Relaxed structures from a DFT study of 2H-WSe2 (P63/mmc) with N on 1.56% of the Se sites (5.0×10²⁰ cm⁻³); bulk layered crystal, periodic array of neutral dopants, at the undoped r2SCAN+rVV10 lattice

They can include metastable forms, forms that only their symmetry keeps from distorting, and reference structures, such as a clean host or a free molecule. Many lattices were held, and may come from another functional.

A doped cell (1 N, 63 Se and 32 W atoms, net moment 0.7 μB), relaxed in r2SCAN+rVV10 on the undoped crystal's lattice:
96
Lattice="0 0 13.1509 13.2001 0 0 6.6001 11.4316 0" pbc="T T T"
Se 1.649 0.952 1.627
Se 4.95 0.952 1.627
Se 8.251 0.952 1.627
Se 11.55 0.958 1.63
Se 3.3 3.811 1.627
Se 6.6 3.811 1.627
Se 9.9 3.81 1.627
Se 13.2 3.81 1.627
Se 4.95 6.669 1.627
Se 8.25 6.669 1.627
Se 11.55 6.668 1.627
Se 14.851 6.669 1.627
Se 6.605 9.524 1.63
Se 9.9 9.527 1.627
Se 13.201 9.527 1.627
Se 16.495 9.524 1.63
W 3.299 1.905 3.296
W 6.601 1.905 3.296
W 9.9 1.905 3.298
W 13.2 1.905 3.298
W 4.95 4.764 3.296
W 8.25 4.763 3.296
W 11.55 4.763 3.296
W 14.85 4.763 3.296
W 6.6 7.621 3.298
W 9.9 7.621 3.296
W 13.2 7.621 3.296
W 16.501 7.621 3.298
W 8.25 10.479 3.298
W 11.55 10.479 3.296
W 14.85 10.479 3.298
W 18.15 10.479 3.29
Se 11.55 0.946 4.966
Se 1.649 0.952 4.967
Se 4.95 0.953 4.964
Se 8.251 0.952 4.967
Se 3.3 3.811 4.964
Se 6.6 3.811 4.964
Se 9.9 3.81 4.965
Se 13.2 3.81 4.965
Se 4.95 6.67 4.967
Se 8.25 6.669 4.965
Se 11.55 6.668 4.964
Se 14.851 6.669 4.965
Se 6.595 9.529 4.966
Se 9.899 9.526 4.965
Se 13.201 9.526 4.965
Se 16.505 9.529 4.966
Se 9.94 1.846 8.203
Se 13.16 1.846 8.203
Se 3.293 1.901 8.181
Se 6.607 1.901 8.181
Se 4.95 4.771 8.181
Se 8.244 4.76 8.175
Se 11.55 4.752 8.172
Se 14.856 4.76 8.175
Se 9.891 7.627 8.172
Se 13.21 7.627 8.172
Se 6.569 7.685 8.203
Se 16.531 7.685 8.203
Se 8.179 10.474 8.203
Se 11.55 10.485 8.175
Se 14.921 10.474 8.203
N 18.15 10.479 8.937
W 4.95 0.955 9.846
W 3.302 3.809 9.846
W 6.598 3.809 9.846
W 9.902 3.805 9.841
W 13.198 3.805 9.841
W 8.246 6.673 9.841
W 11.55 6.668 9.834
W 14.854 6.673 9.841
W 9.894 9.527 9.841
W 13.206 9.527 9.841
W 11.55 0.814 9.898
W 1.646 0.95 9.855
W 8.254 0.95 9.855
W 4.95 6.673 9.855
W 6.48 9.596 9.898
W 16.62 9.596 9.898
Se 3.301 1.906 11.519
Se 6.599 1.906 11.519
Se 9.91 1.904 11.516
Se 13.19 1.904 11.516
Se 4.95 4.762 11.519
Se 8.251 4.764 11.507
Se 11.55 4.764 11.503
Se 14.849 4.764 11.507
Se 6.604 7.631 11.516
Se 9.901 7.621 11.503
Se 13.199 7.621 11.503
Se 16.496 7.631 11.516
Se 8.244 10.471 11.516
Se 11.55 10.478 11.507
Se 14.856 10.471 11.516
Se 18.15 10.479 11.751
